Relaxed structures: Ru2ZnSi

The amount of Fe in Ru2ZnSi was varied, by putting it in place of one Ru atom in cells of 32, 16 and 8 atoms. In each cell the atoms and the lattice relaxed.

Fe substituting for Ru in Ru2ZnSi (P4/mmm), 6.25% Fe, spin-polarized, relaxed in PBEsol (Quantum ESPRESSO):
{"group": "I4mm", "cell": {"a": 8.213, "c": 12.038}, "sites": [["Fe", "2a", 0, 0, 0.1138], ["Ru", "2a", 0, 0, 0.3858], ["Ru", "2a", 0, 0, 0.6133], ["Ru", "2a", 0, 0, 0.8966], ["Ru", "4b", 0, 0.5, 0.1167], ["Ru", "4b", 0, 0.5, 0.382], ["Ru", "8c", 0.244, 0.244, 0.1152], ["Ru", "8c", 0.2498, 0.2498, 0.3845], ["Si", "8d", 0, 0.2513, 0.5006], ["Si", "8d", 0, 0.2579, 0.9979], ["Zn", "8d", 0, 0.2461, 0.7497], ["Zn", "8d", 0, 0.2476, 0.2504]]}

Fe substituting for Ru in Ru2ZnSi (P4/mmm), 12.5% Fe, spin-polarized, relaxed in PBEsol (Quantum ESPRESSO) (doubtful: the cell, or its vacuum, may be too small for this result):
{"group": "I4mm", "cell": {"a": 5.814, "c": 11.969}, "sites": [["Fe", "2a", 0, 0, 0.3644], ["Ru", "2a", 0, 0, 0.1469], ["Ru", "2a", 0, 0, 0.6308], ["Ru", "2a", 0, 0, 0.8659], ["Ru", "4b", 0, 0.5, 0.1337], ["Ru", "4b", 0, 0.5, 0.3649], ["Si", "8c", 0.2436, 0.2436, 0.7491], ["Zn", "8c", 0.2487, 0.2487, 0.9996]]}

Fe substituting for Ru in Ru2ZnSi (P4/mmm), 25% Fe, spin-polarized, relaxed in PBEsol (Quantum ESPRESSO) (doubtful: the cell, or its vacuum, may be too small for this result):
8
Lattice="-2.8865 2.8865 0 -2.8865 -2.8865 0 2.8865 0 5.9602" pbc="T T T"
Si -2.887 0 0.006
Si 0 0 0.006
Fe -1.443 -1.443 1.367
Ru -1.443 1.443 1.37
Zn -2.887 0 2.957
Zn 0 0 2.957
Ru -1.443 -1.443 4.576
Ru -1.443 1.443 4.642
